LiAg4 (Immm)

LiAg4 was built from AuAg4 (Immm) by replacing Au by Li.

How was it computed?
The DFT code relaxed the cell in r2SCAN, with the DFT code's soft PAW datasets, plane waves to 500 eV, Gaussian smearing of 0.1 eV. A copy was also relaxed with the hybrid HSE06, PBEsol and the machine-learned potential SevenNet-l3i5.

Computing times, on virtual CPUs of a shared AMD EPYC server
Method | k-points | One run
r2SCAN | 14×14×14 | 3 min on 1 CPU
PBEsol | 14×14×14 | 1.7 min on 1 CPU
r2SCAN+rVV10 | 14×14×14 | 1.7 min on 1 CPU
HSE06 | 11×11×11 | 48 s on 16 CPUs
HSE12 | 11×11×11 | 67 s on 16 CPUs
SevenNet-l3i5 | n/a | under 1 s on 1 CPU
One run is the wall time to compute the 5-atom cell from scratch, at fixed geometry with those k-points, plus any analysis of its bands, orbitals and charges, which differs between methods.

HSE06 tends to make a metal's bands too wide and its moments too large, so a GGA is often nearer to measurement. The density of states is a broadened average over interpolated bands, and can be 20% or more from the value at the Fermi level itself.

Where are the atoms?
The crystal is orthorhombic (Immm). Its primitive cell in POSCAR format:
LiAg4
1.0
-2.8873 0 0
0 4.0656 0
1.4437 -2.0328 -7.1558
Ag Li
4 1
Direct
0.8018 0.8018 0.6036
0.1982 0.1982 0.3964
0.5976 0.5976 0.1952
0.4024 0.4024 0.8048
0 0 0

What does the calculation predict?
Property | r2SCAN | HSE06 | PBEsol | SevenNet-l3i5
Formation energy (eV/atom) | −0.080 | −0.091 | −0.092 | −0.107
Volume per atom (Å³) | 16.80 | 17.28 | 16.22 | 17.48
Bulk modulus (GPa) | 80 | n/a | 90 | 72
Density of states at E_F (states/eV per atom) | 0.25 | 0.22 | 0.26 | n/a
Shear modulus (GPa) | 22 | n/a | 26 | 16
Debye temperature from elasticity (K) | 211 | n/a | 227 | 178
Highest phonon at Γ (cm⁻¹) | n/a | n/a | 329 | 302

It has no band gap in r2SCAN, and the states at the Fermi level are mainly Ag s and Ag p. It has none in HSE06 or HSE12 either.

What is known of its stability?
At 0 K, PBEsol finds no imaginary vibration at the zone centre.